Relaxed structures: TaMnPd6

In TaMnPd6, one Ta atom in 4 was replaced by Ti, Nb or Hf. All runs used one cell of 32 atoms, in which the atoms and the lattice relaxed.

Ti substituting for Ta in TaMnPd6 (P4/mmm), 1 in 4, spin-polarized, relaxed in PBEsol:
{"group": "I4/mmm", "cell": {"a": 7.766, "c": 15.496}, "sites": [["Mn", "4d", 0, 0.5, 0.25], ["Mn", "4e", 0, 0, 0.2493], ["Pd", "8f", 0.25, 0.25, 0.25], ["Pd", "8h", 0.2499, 0.2499, 0.5], ["Pd", "16n", 0, 0.2499, 0.1233], ["Pd", "16n", 0, 0.2499, 0.3764], ["Ta", "2b", 0, 0, 0.5], ["Ta", "4c", 0, 0.5, 0], ["Ti", "2a", 0, 0, 0]]}

Ti substituting for Ta in TaMnPd6 (P4/mmm), 1 in 4, spin-polarized, relaxed in r2SCAN:
{"group": "I4/mmm", "cell": {"a": 7.834, "c": 15.639}, "sites": [["Mn", "4d", 0, 0.5, 0.25], ["Mn", "4e", 0, 0, 0.2493], ["Pd", "8f", 0.25, 0.25, 0.25], ["Pd", "8h", 0.2495, 0.2495, 0.5], ["Pd", "16n", 0, 0.2499, 0.3774], ["Pd", "16n", 0, 0.25, 0.1221], ["Ta", "2b", 0, 0, 0.5], ["Ta", "4c", 0, 0.5, 0], ["Ti", "2a", 0, 0, 0]]}

Nb substituting for Ta in TaMnPd6 (P4/mmm), 1 in 4, spin-polarized, relaxed in PBEsol:
{"group": "I4/mmm", "cell": {"a": 7.78, "c": 15.52}, "sites": [["Mn", "4d", 0, 0.5, 0.25], ["Mn", "4e", 0, 0, 0.2498], ["Nb", "2a", 0, 0, 0], ["Pd", "8f", 0.25, 0.25, 0.25], ["Pd", "8h", 0.2499, 0.2499, 0.5], ["Pd", "16n", 0, 0.2498, 0.3767], ["Pd", "16n", 0, 0.2504, 0.1234], ["Ta", "2b", 0, 0, 0.5], ["Ta", "4c", 0, 0.5, 0]]}

Nb substituting for Ta in TaMnPd6 (P4/mmm), 1 in 4, spin-polarized, relaxed in r2SCAN:
{"group": "I4/mmm", "cell": {"a": 7.848, "c": 15.657}, "sites": [["Mn", "4d", 0, 0.5, 0.25], ["Mn", "4e", 0, 0, 0.2497], ["Nb", "2a", 0, 0, 0], ["Pd", "8f", 0.25, 0.25, 0.25], ["Pd", "8h", 0.2497, 0.2497, 0.5], ["Pd", "16n", 0, 0.2498, 0.3778], ["Pd", "16n", 0, 0.2506, 0.1224], ["Ta", "2b", 0, 0, 0.5], ["Ta", "4c", 0, 0.5, 0]]}

Hf substituting for Ta in TaMnPd6 (P4/mmm), 1 in 4, spin-polarized, relaxed in PBEsol:
{"group": "I4/mmm", "cell": {"a": 7.793, "c": 15.526}, "sites": [["Hf", "2a", 0, 0, 0], ["Mn", "4d", 0, 0.5, 0.25], ["Mn", "4e", 0, 0, 0.249], ["Pd", "8f", 0.25, 0.25, 0.25], ["Pd", "8h", 0.2476, 0.2476, 0.5], ["Pd", "16n", 0, 0.2492, 0.3762], ["Pd", "16n", 0, 0.253, 0.1245], ["Ta", "2b", 0, 0, 0.5], ["Ta", "4c", 0, 0.5, 0]]}

Hf substituting for Ta in TaMnPd6 (P4/mmm), 1 in 4, spin-polarized, relaxed in r2SCAN:
{"group": "I4/mmm", "cell": {"a": 7.86, "c": 15.669}, "sites": [["Hf", "2a", 0, 0, 0], ["Mn", "4d", 0, 0.5, 0.25], ["Mn", "4e", 0, 0, 0.249], ["Pd", "8f", 0.25, 0.25, 0.25], ["Pd", "8h", 0.2476, 0.2476, 0.5], ["Pd", "16n", 0, 0.2491, 0.3773], ["Pd", "16n", 0, 0.2532, 0.1234], ["Ta", "2b", 0, 0, 0.5], ["Ta", "4c", 0, 0.5, 0]]}
